Computed properties of Mg2ZrTiO6 (P4mm)

This crystal was built from Ba2ZrTiO6 (Cm; itself made from BaTiO3 by substitution) by replacing Ba by Mg.

Structure relaxed by PBEsol in the program VASP. Also run on that structure: the hybrid HSE06 (VASP). Relaxed separately: the machine-learned potential SevenNet-0.

Computing times, on virtual CPUs of a shared server
Method | k-points | One run
PBEsol (VASP) | 5×5×7 | 2.1 min on 1 CPU
SCAN (VASP) | 5×5×7 | 4.8 min on 1 CPU
HSE06 (VASP) | 3×3×4 | 6.4 min on 4 CPUs
SevenNet-0 | n/a | under 1 s on 1 CPU
One run is the wall time to compute the 10-atom cell from scratch, at fixed geometry with those k-points, plus any analysis of its bands, orbitals and charges, which differs between methods.

An atom moved by 0.9 Å as the cell relaxed, so its bonds may not be those that it was built with. A machine-learned potential finds that this structure, once disturbed, distorts and gains at least 193 meV per atom.

The crystal is tetragonal (P4mm). Its primitive cell in extended XYZ format, in Å:
10
Lattice="3.7914 -3.7914 0.0083 3.7914 3.7914 0.0083 -0.01 0 4.5656" pbc="T T T"
O 3.798 0 4.156
O 1.96 0 1.821
O 3.803 1.842 1.825
O 0.006 0 4.391
O 5.645 0 1.829
O 3.803 -1.842 1.825
Ti 3.801 0 2.438
Zr 0.01 0 2.483
Mg 1.909 -1.896 0.967
Mg 1.909 1.896 0.967

At 0 K, PBEsol finds a vibration that is very soft or unstable.

Property | Method and value
Band gap (eV) | PBEsol gives 2.85, HSE06 gives 4.32
Formation energy (eV/atom) | PBEsol gives −2.857, SevenNet-0 gives −2.763
Volume per atom (Å³) | PBEsol gives 13.13, SevenNet-0 gives 13.97
Harmonic-mean electron mass (m_e) | PBEsol gives 0.492
Long-wavelength refractive index | PBEsol gives 2.00

In PBEsol the gap is indirect; the valence edge is mainly O p; the conduction edge is mainly Mg s and O s. Local-orbital PBE in the program CP2K has no result, as it failed a test of convergence.